Relaxed structures: InAlN2

In InAlN2, one Al atom in 7 was replaced by Er or Pb. All runs used one cell of 28 atoms, in which the atoms and the lattice relaxed.

Pb substituting for Al in InAlN2 (R3m), 1 in 7, spin-polarized, relaxed in PBEsol (VASP):
{"group": "R3", "cell": {"a": 8.888, "c": 16.464}, "sites": [["Al", "9b", 0.0382, 0.2283, 0.6663], ["Al", "9b", 0.146, 0.7084, 0.9987], ["In", "3a", 0, 0, 0.4985], ["In", "9b", 0.0471, 0.2423, 0.1684], ["In", "9b", 0.1371, 0.7153, 0.4969], ["N", "3a", 0, 0, 0.3658], ["N", "3a", 0, 0, 0.8711], ["N", "9b", 0.0502, 0.2368, 0.553], ["N", "9b", 0.0513, 0.4417, 0.7042], ["N", "9b", 0.1365, 0.7066, 0.3647], ["N", "9b", 0.143, 0.7131, 0.8846], ["Pb", "3a", 0, 0, 0.0043]]}
